Computed properties of In5BP2As4 (P4mm)

In5BP2As4 was derived from In5GaP2As4 (P4mm; itself made from InAs by substitution) by replacing Ga by B.

VASP relaxed the cell in r2SCAN, with PBE PAW potentials (B, P, As, In_d), a 520 eV cutoff, Gaussian smearing of 0.1 eV. That geometry also served for the hybrid HSE06 (VASP).

Computing times, on virtual CPUs of a shared Intel Xeon server
Method | k-points | One run
r2SCAN (VASP) | 8×8×2 | 3 min on 6 CPUs
TM (VASP) | 8×8×2 | 25 min on 6 CPUs
HSE06 (VASP) | 8×8×2 | 19 min on 16 CPUs
One run is the wall time to compute the 12-atom cell from scratch, at fixed geometry with those k-points, plus any analysis of its bands, orbitals and charges, which differs between methods. HSE06 (VASP) takes its exact exchange from every second k-point along each axis.

A machine-learned potential finds that this structure, once disturbed, distorts and gains at least 155 meV per atom. The formation energy's elemental references include orthorhombic P. HSE06 tends to make a metal's bands too wide and its moments too large, so a GGA is often nearer to measurement. The density of states is a broadened average over interpolated bands, and can be 20% or more from the value at the Fermi level itself.

The crystal is tetragonal (P4mm). Its primitive cell in JSON:
{"lattice_angstrom": [[3.9089, 0.0, 0.0], [0.0, 3.9089, 0.0], [0.0, 0.0, 16.923]], "species": ["P", "P", "B", "As", "As", "As", "As", "In", "In", "In", "In", "In"], "fractional": [[0.0, 0.0, 0.3361], [0.0, 0.0, 0.6482], [0.5, 0.5, 0.3374], [0.0, 0.0, 0.0223], [0.5, 0.5, 0.2183], [0.5, 0.5, 0.4569], [0.5, 0.5, 0.8315], [0.0, 0.0, 0.1801], [0.0, 0.0, 0.4929], [0.5, 0.5, 0.6631], [0.0, 0.0, 0.8185], [0.5, 0.5, 0.9947]]}

Method | Formation energy (eV/atom) | Volume per atom (Å³) | Density of states within 0.4 eV of E_F (states/eV per atom)
r2SCAN | 0.127 | 21.55 | 0.37
HSE06 | n/a | n/a | 0.30

It has no band gap in r2SCAN, and the states at the Fermi level are mainly As p and P p. It has none in HSE06 either. With 10×10×3 k-points in place of 8×8×2, r2SCAN gives a density of states within 0.4 eV of E_F of 0.40 states/eV per atom. The tight-binding model GFN1-xTB disagrees on the volume per atom, giving 18.89 Å³.

At 0 K, the machine-learned potential MACE-MPA-0 finds it unstable, with imaginary vibration at the zone centre (down to 513i cm⁻¹). In r2SCAN it is unstable against its elements.